Relaxed structures: MnCo2Sn

In MnCo2Sn, every Sn atom was replaced by In or Pb. Each began in the structure of MnCo2Sn, and the atoms and the lattice relaxed within its symmetry.

MnCo2Sn (Fm-3m), spin-polarized, relaxed in r2SCAN (VASP):
{"group": "Fm-3m", "cell": {"a": 5.957}, "sites": [["Co", "8c", 0.25, 0.25, 0.25], ["Mn", "4a", 0, 0, 0], ["Sn", "4b", 0, 0, 0.5]]}

MnCo2Sn (Fm-3m), spin-polarized, relaxed in OFR2 (VASP):
{"group": "Fm-3m", "cell": {"a": 5.908}, "sites": [["Co", "8c", 0.25, 0.25, 0.25], ["Mn", "4a", 0, 0, 0], ["Sn", "4b", 0, 0, 0.5]]}

MnCo2Sn (Fm-3m), spin-polarized, relaxed in rSCAN (VASP):
{"group": "Fm-3m", "cell": {"a": 5.942}, "sites": [["Co", "8c", 0.25, 0.25, 0.25], ["Mn", "4a", 0, 0, 0], ["Sn", "4b", 0, 0, 0.5]]}

MnCo2In (Fm-3m), spin-polarized, relaxed in OFR2 (VASP):
{"group": "Fm-3m", "cell": {"a": 5.898}, "sites": [["Co", "8c", 0.25, 0.25, 0.25], ["In", "4b", 0, 0, 0.5], ["Mn", "4a", 0, 0, 0]]}

MnCo2In (Fm-3m), spin-polarized, relaxed in rSCAN (VASP):
{"group": "Fm-3m", "cell": {"a": 5.992}, "sites": [["Co", "8c", 0.25, 0.25, 0.25], ["In", "4b", 0, 0, 0.5], ["Mn", "4a", 0, 0, 0]]}

MnCo2Pb (Fm-3m), spin-polarized, relaxed in OFR2 (VASP):
{"group": "Fm-3m", "cell": {"a": 6.016}, "sites": [["Co", "8c", 0.25, 0.25, 0.25], ["Mn", "4a", 0, 0, 0], ["Pb", "4b", 0, 0, 0.5]]}

MnCo2Pb (Fm-3m), spin-polarized, relaxed in rSCAN (VASP):
{"group": "Fm-3m", "cell": {"a": 6.057}, "sites": [["Co", "8c", 0.25, 0.25, 0.25], ["Mn", "4a", 0, 0, 0], ["Pb", "4b", 0, 0, 0.5]]}

MnCo2Pb (Fm-3m), held on the lattice of MnCo2Sn, spin-polarized, relaxed in r2SCAN (VASP):
{"group": "Fm-3m", "cell": {"a": 5.957}, "sites": [["Co", "8c", 0.25, 0.25, 0.25], ["Mn", "4a", 0, 0, 0], ["Pb", "4b", 0, 0, 0.5]]}

MnCo2Pb (Fm-3m), held on the lattice of MnCo2Sn, spin-polarized, relaxed in PBEsol (GPAW):
{"group": "Fm-3m", "cell": {"a": 5.906}, "sites": [["Co", "8c", 0.25, 0.25, 0.25], ["Mn", "4a", 0, 0, 0], ["Pb", "4b", 0, 0, 0.5]]}

MnCo2Pb (Fm-3m), held on the lattice of MnCo2Sn, spin-polarized, relaxed in OFR2 (VASP):
{"group": "Fm-3m", "cell": {"a": 5.908}, "sites": [["Co", "8c", 0.25, 0.25, 0.25], ["Mn", "4a", 0, 0, 0], ["Pb", "4b", 0, 0, 0.5]]}

MnCo2Pb (Fm-3m), held on the lattice of MnCo2Sn, spin-polarized, relaxed in rSCAN (VASP):
{"group": "Fm-3m", "cell": {"a": 5.942}, "sites": [["Co", "8c", 0.25, 0.25, 0.25], ["Mn", "4a", 0, 0, 0], ["Pb", "4b", 0, 0, 0.5]]}
